Ta2MoW5 (P-4m2)

This crystal was derived from Ta2NbW5 (P-4m2; itself made from TaW3 by substitution) by replacing Nb by Mo.

Method
We optimised the atoms and lattice with plane-wave r2SCAN in our DFT code, keeping the symmetry. For comparison we relaxed it with PBEsol (our DFT code).

Computing times, on virtual CPUs of a shared AMD EPYC server
Method | k-points | One run
r2SCAN (our DFT code) | 8×8×6 | 57 s on 1 CPU
PBEsol (our DFT code) | 8×8×6 | 47 s on 1 CPU
revTPSS (VASP) | 8×8×6 | not given
PBEsol+DMFT (w2dynamics) | 8×8×6 | not given
One run is the wall time to compute the 8-atom cell from scratch, at fixed geometry with those k-points, plus any analysis of its bands, orbitals and charges, which differs between methods. DMFT's k-points and times are for primitive cells, which can have fewer atoms, and one run covers its bands and all the iterations of its loop.

The resistivity is only the part that phonons cause in a perfect, ordered crystal, by the Boltzmann equation with harmonic phonons and no thermal expansion. In tests, half of 74 compounds measured 1.1 to 2 times r2SCAN's value, or 1.2 to 2.1 times PBEsol's, in part from their defects. A quarter measured more, carbides often several times as much, and a few about a third less than was computed. Spin-orbit coupling is left out, and can matter with Ta or W: in tests with Ta, W, Re, Ir and Pt, leaving it out put the resistivity 4 to 36% low. The mean over directions is the inverse of the mean conductivity, and is near a polycrystal's value. The density of states is a broadened average over interpolated bands, and can be 20% or more from the value at the Fermi level itself.

Structure
The crystal is tetragonal, P-4m2 (No. 115), with a = 4.518 Å, c = 6.375 Å. Its sites are Mo 1c (1/2, 1/2, 1/2); Ta 2g (0, 1/2, 0.251); W 1b (1/2, 1/2, 0), 2g (1/2, 0, 0.250), 1d (0, 0, 1/2), 1a (0, 0, 0).

Properties
Property | r2SCAN | PBEsol
Formation energy (eV/atom) | −0.103 | −0.103
Volume per atom (Å³) | 16.27 | 16.02
Resistivity from phonons at 300 K (mean over directions), in μΩ cm | 5.18 | 5.11
Bulk modulus (GPa) | n/a | 290
Density of states at E_F (states/eV per atom) | 0.37 | 0.39
Shear modulus (GPa) | n/a | 126

It has no band gap in r2SCAN. Dynamical mean-field theory (PBEsol+DMFT in w2dynamics; U = 3.2 eV and J = 0.53 eV on Mo d) describes the paramagnet at 600 K. Such results depend on U and J. The paramagnet is a Fermi liquid. It has a mass enhancement of 1.0 and no large unscreened d moment.

Stability
At 0 K, r2SCAN finds no imaginary vibration in a supercell of 144 atoms.